Computed properties of YPtAs (F-43m)

YPtAs was derived from YPtSb (F-43m) by replacing Sb by As.

How was it computed?
The geometry is from r2SCAN (VASP, 450 eV cutoff) under symmetry constraints. Single-point runs followed with the hybrid PBE0 (PySCF). Values from PBEsol (VASP) and the machine-learned potential PET-OMAD-S follow a separate relaxation.

Computing times, on virtual CPUs of a shared Intel Xeon server
Method | k-points | One run
r2SCAN (VASP) | 8×8×8 | not given
r2SCAN (GPAW) | 8×8×8 | 65 s on 2 CPUs
PBEsol (VASP) | 8×8×8 | not given
TASK (GPAW) | 8×8×8 | 71 s on 2 CPUs
PBE0 (PySCF) | 5×5×5 | not given
PET-OMAD-S | n/a | under 1 s on 1 CPU
One run is the wall time to compute the 3-atom cell from scratch, at fixed geometry with those k-points, plus any analysis of its bands, orbitals and charges, which differs between methods.

Spin-orbit coupling is left out of the properties listed below, though the crystal holds Pt. A review of the runs doubts the band gap from PBE0 (PySCF), as the run may have ended in a false, metastable or unconverged electronic or spin state. A review of the runs doubts the band gap from PBE0 (PySCF), as the k-mesh, or the interpolation on it, may be too coarse.

Where are the atoms?
The crystal is cubic, F-43m (No. 216), with a = 6.388 Å. Its sites are Y 4b (0, 0, 1/2); As 4a (0, 0, 0); Pt 4c (1/4, 1/4, 1/4).

What does the calculation predict?
Property | Method and value
Band gap (eV) | r2SCAN gives 0.00, PBE0 gives 0.52, PBEsol gives 0.00
Formation energy (eV/atom) | r2SCAN gives −1.283, PBEsol gives −1.139, PET-OMAD-S gives −1.126
Volume per atom (Å³) | r2SCAN gives 21.72, PBEsol gives 21.20, PET-OMAD-S gives 21.26
Bulk modulus (GPa) | PBEsol gives 114, PET-OMAD-S gives 113
Shear modulus (GPa) | PBEsol gives 38, PET-OMAD-S gives 37
Debye temperature from elasticity (K) | PBEsol gives 243, PET-OMAD-S gives 240
Highest TO phonon at Γ (cm⁻¹) | PBEsol gives 196, PET-OMAD-S gives 196

It has no band gap in r2SCAN.

What is known of its stability?
At 0 K, PBEsol finds no imaginary vibration at the zone centre.